Relaxed structures: MgCd4Zn3S8

One point defect at a time was put into MgCd4Zn3S8: S vacancy (site 3 of 8); S vacancy (site 5 of 8); Cd vacancy (site 4 of 4). The perfect cell has 32 atoms. Its lattice was held, and the atoms relaxed.

A neutral S vacancy (site 3 of 8) in MgCd4Zn3S8 (Pm), 32-atom cell, relaxed in r2SCAN:
31
Lattice="5.6445 3.9862 0.0002 -5.6445 3.9862 -0.0002 0.0006 -3.9862 16.1557" pbc="T T T"
Zn -2.852 1.993 1.708
S -4.147 3.986 1.787
S 1.497 3.987 1.787
Zn 2.792 1.993 1.894
S -1.561 1.993 3.68
Cd -0.014 -0.012 3.844
Cd -0.014 3.998 3.844
S 4.046 1.993 3.883
Cd -2.834 1.993 5.891
S 1.273 0.006 6.028
S 1.273 3.98 6.028
Cd 2.841 1.993 6.195
S -1.559 1.993 8.092
Cd -0.035 -0.021 8.205
Cd -0.035 4.007 8.205
S 4.062 1.993 8.451
Cd -2.902 1.993 10.237
S 1.371 0.111 10.328
S 1.371 3.875 10.328
Cd 3.269 1.993 11.063
Zn 0.19 0.267 12.232
Zn 0.19 3.72 12.232
S -1.358 1.993 12.329
Zn 2.996 1.993 13.773
S -4.151 0.005 14.09
S 1.494 -0.005 14.09
Zn -2.851 1.993 14.179
S -1.496 -1.993 15.888
Mg -0.044 -0.006 16.028
Mg 5.601 0.006 16.028
S -1.488 1.993 16.101

A neutral S vacancy (site 3 of 8) in MgCd4Zn3S8 (Pm), 32-atom cell, relaxed in PBEsol:
31
Lattice="5.6167 3.9588 -0.0006 -5.6167 3.9588 0.0006 -0.0018 -3.9588 16.0039" pbc="T T T"
Zn -2.838 1.979 1.704
S -4.123 3.958 1.79
S 1.494 3.959 1.79
Zn 2.778 1.979 1.892
S -1.545 1.979 3.658
Cd -0.014 -0.011 3.82
Cd -0.014 3.97 3.82
S 4.035 1.979 3.864
Cd -2.82 1.979 5.843
S 1.277 0.007 5.976
S 1.277 3.952 5.976
Cd 2.827 1.979 6.144
S -1.541 1.979 8.015
Cd -0.032 -0.02 8.126
Cd -0.032 3.979 8.126
S 4.052 1.979 8.376
Cd -2.898 1.979 10.13
S 1.383 0.125 10.216
S 1.383 3.834 10.216
Cd 3.264 1.979 10.949
Zn 0.162 0.243 12.095
Zn 0.162 3.716 12.095
S -1.362 1.979 12.197
Zn 2.952 1.979 13.647
S -4.129 0.001 13.941
S 1.487 -0.001 13.94
Zn -2.842 1.979 14.033
S -1.511 -1.979 15.737
Mg -0.048 -0.006 15.879
Mg 5.569 0.006 15.878
S -1.502 1.979 15.953

A neutral S vacancy (site 5 of 8) in MgCd4Zn3S8 (Pm), 32-atom cell, relaxed in r2SCAN:
31
Lattice="5.6445 3.9862 0.0002 -5.6445 3.9862 -0.0002 0.0006 -3.9862 16.1557" pbc="T T T"
Zn -2.78 1.993 1.839
S -4.086 3.988 1.865
S 1.558 3.984 1.865
Zn 2.873 1.993 1.974
S -1.508 1.993 3.811
Cd 0.063 -0.005 3.938
Cd 0.063 3.992 3.938
S 4.101 1.993 4.018
Cd -2.824 1.993 6.002
S 1.311 0.033 6.172
S 1.311 3.953 6.172
Cd 2.976 1.993 6.431
Cd -0.334 -0.379 8.138
S -1.441 1.993 8.137
Cd -0.334 4.365 8.138
Cd 2.885 1.993 9.993
S 1.259 0.003 10.182
S 1.259 3.983 10.182
Cd -2.809 1.993 10.278
S -1.297 -1.993 12.172
Zn 0.063 0.004 12.21
Zn 0.063 3.983 12.21
S -1.268 1.993 12.329
S -4.105 0.005 14.063
S 1.539 -0.005 14.063
Zn 2.879 1.993 14.061
Zn -2.755 1.993 14.171
S -1.428 -1.993 16.033
Mg -5.601 0 16.06
Mg 0.043 0 16.061
S -1.424 1.993 16.151

A neutral S vacancy (site 5 of 8) in MgCd4Zn3S8 (Pm), 32-atom cell, relaxed in PBEsol:
31
Lattice="5.6167 3.9588 -0.0006 -5.6167 3.9588 0.0006 -0.0018 -3.9588 16.0039" pbc="T T T"
S -1.44 5.938 0.007
Zn -2.77 1.979 1.832
S -4.068 3.96 1.874
S 1.549 3.957 1.873
Zn 2.853 1.979 1.982
S -1.499 1.979 3.79
Cd 0.054 -0.006 3.918
Cd 0.054 3.965 3.918
S 4.081 1.979 4.015
Cd -2.822 1.979 5.951
S 1.305 0.035 6.125
S 1.305 3.923 6.125
Cd 2.965 1.979 6.409
Cd -0.327 -0.367 8.068
S -1.434 1.979 8.058
Cd -0.327 4.326 8.068
Cd 2.91 1.979 9.825
S 1.267 0.014 10.07
S 1.267 3.945 10.07
Cd -2.805 1.979 10.174
S -1.291 -1.979 12.024
Zn 0.059 0.004 12.078
Zn 0.059 3.955 12.078
S -1.265 1.979 12.2
S -4.084 0.004 13.916
S 1.533 -0.004 13.915
Zn 2.862 1.979 13.902
Zn -2.747 1.979 14.031
S -1.444 -1.979 15.877
Mg -5.58 0 15.912
Mg 0.037 0 15.911

A neutral Cd vacancy (site 4 of 4) in MgCd4Zn3S8 (Pm), 32-atom cell, spin-polarized, relaxed in r2SCAN:
31
Lattice="5.6445 3.9862 0.0002 -5.6445 3.9862 -0.0002 0.0006 -3.9862 16.1557" pbc="T T T"
Mg 5.628 3.986 0.014
S 1.56 3.986 1.84
Zn -2.797 1.998 1.925
Zn 2.847 1.988 1.926
S -4.046 3.986 1.861
S -1.44 1.918 3.799
S 4.205 2.068 3.799
Cd 0.004 3.986 3.857
S 1.247 0 5.833
Cd -2.831 2.03 5.893
Cd 2.813 1.956 5.893
S 1.309 3.986 6.035
Cd 0.071 0 8.03
S -1.546 1.974 8.115
S 4.099 2.012 8.116
Cd -0.025 3.986 8.179
S 1.261 0 10.306
Cd -2.808 1.995 10.312
Cd 2.837 1.991 10.313
S 1.269 3.986 10.375
Zn 0.024 0 12.292
Zn 0.012 3.986 12.345
S -1.296 -1.99 12.373
S -1.296 1.99 12.373
S 1.523 0 14.113
S -4.139 0 14.176
Zn -2.804 1.988 14.193
Zn 2.841 1.998 14.193
S -1.448 -1.984 16.119
Mg 0.019 0 16.087
S -1.448 1.984 16.119

A neutral Cd vacancy (site 4 of 4) in MgCd4Zn3S8 (Pm), 32-atom cell, spin-polarized, relaxed in PBEsol (doubtful):
31
Lattice="5.6167 3.9588 -0.0006 -5.6167 3.9588 0.0006 -0.0018 -3.9588 16.0039" pbc="T T T"
Mg 0.019 0 0.063
Zn -2.789 2.008 1.94
Zn 2.828 1.951 1.94
S 1.554 3.959 1.864
S -4.054 3.959 1.96
S -1.399 1.845 3.778
S 4.218 2.113 3.777
Cd -0.063 3.959 3.82
S 1.221 0 5.74
Cd 2.791 1.93 5.807
Cd -2.826 2.029 5.808
S 1.301 3.959 5.962
Cd 0.075 0 7.931
S -1.537 1.957 8.017
S 4.08 2.002 8.016
Cd -0.031 3.959 8.084
S 1.262 0 10.184
Cd -2.791 1.979 10.198
Cd 2.826 1.979 10.197
S 1.266 3.959 10.254
S -1.29 -1.976 12.241
Zn 0.025 0 12.165
S -1.29 1.976 12.241
Zn 0.016 3.959 12.223
S -4.115 0 14.036
S 1.519 0 13.971
Zn -2.788 1.974 14.063
Zn 2.829 1.985 14.062
S -1.455 -1.978 15.983
Mg 0.014 0 15.952
S -1.455 1.978 15.983
